Relaxed structures from a DFT study of InGaZnO4 (R3m) with La on 25% of the In sites (3.1×10²¹ cm⁻³); crystal with Ga and Zn in separate layers, periodic array of neutral dopants, at the undoped r2SCAN lattice

They can include metastable forms, forms that only their symmetry keeps from distorting, and reference structures, such as a clean host or a free molecule. Many lattices were held, and may come from another functional.

A doped cell at another concentration (9 Ga, 8 In, 1 La, 36 O and 9 Zn atoms), relaxed in r2SCAN on the undoped crystal's lattice:
63
Lattice="-4.966 8.6013 0 9.932 0 0 4.966 -0.9557 -8.5883" pbc="T T T"
Zn 8.311 -0.935 -8.557
Zn 14.862 -0.934 -8.557
Zn 11.587 4.744 -8.576
Zn 4.973 4.778 -8.587
O 1.654 6.684 -8.101
O 11.587 0.929 -8.018
O 4.968 0.981 -8.043
O 8.272 0.981 -8.043
O 3.318 3.821 -8.036
O 6.621 3.821 -8.041
O 9.923 3.822 -8.037
O 5.011 6.699 -8.009
O 8.23 6.699 -8.009
O 3.295 7.655 -6.151
Ga 4.97 0.968 -6.078
Ga 8.271 0.967 -6.079
Ga 11.587 0.985 -6.064
O 3.321 1.919 -6.113
O 6.621 1.915 -6.08
O 9.921 1.919 -6.114
Ga 3.314 3.823 -6.065
Ga 6.62 3.818 -6.076
Ga 9.927 3.823 -6.065
O 1.654 4.784 -6.104
O 4.969 4.764 -6.112
O 8.272 4.764 -6.111
Ga 1.654 6.691 -6.095
Ga 4.948 6.675 -6.066
Ga 8.293 6.675 -6.066
O 0.014 7.655 -6.15
O 6.62 7.652 -5.874
O 4.959 0.953 -4.134
O 8.282 0.953 -4.135
O 1.655 1.163 -4.139
O 0.005 3.829 -4.117
O 3.304 3.829 -4.117
O 6.621 3.829 -4.129
O -1.476 6.592 -4.149
O 4.786 6.592 -4.15
O 1.655 6.689 -4.136
In 6.621 1.916 -3.075
In 3.334 1.951 -3.024
In 9.907 1.951 -3.024
In 4.942 4.74 -3.029
In 8.299 4.74 -3.029
In 1.655 4.786 -3.042
In 0.045 7.647 -3.039
In 3.265 7.647 -3.039
La 6.621 7.65 -3.042
O 6.621 0.021 -1.996
O 1.654 2.884 -1.972
O 4.985 2.858 -1.977
O 8.257 2.858 -1.976
O 0.01 5.737 -1.963
O 3.299 5.737 -1.964
O 3.476 0.089 -1.924
O 9.766 0.089 -1.925
O 6.621 5.553 -1.939
Zn 6.62 0.009 -0.05
Zn 1.654 2.879 -0.016
Zn 4.97 2.869 -0.006
Zn 8.272 2.869 -0.006
Zn 3.302 5.734 0

A doped cell (Ga4In3LaZn4O16), relaxed in r2SCAN on the undoped crystal's lattice:
{"group": "R3m", "cell": {"a": 6.621, "c": 25.765}, "sites": [["Ga", "3a", 0, 0, 0.5704], ["Ga", "9b", 0.168, 0.3359, 0.9023], ["In", "9b", 0.1672, 0.3345, 0.1176], ["La", "3a", 0, 0, 0.7847], ["O", "3a", 0, 0, 0.0762], ["O", "3a", 0, 0, 0.4946], ["O", "3a", 0, 0, 0.6483], ["O", "3a", 0, 0, 0.8957], ["O", "9b", 0.0068, 0.5034, 0.6442], ["O", "9b", 0.0263, 0.5132, 0.0743], ["O", "9b", 0.1684, 0.3367, 0.2391], ["O", "9b", 0.1817, 0.3634, 0.8282], ["Zn", "3a", 0, 0, 0.0012], ["Zn", "9b", 0.0048, 0.5024, 0.9987]]}
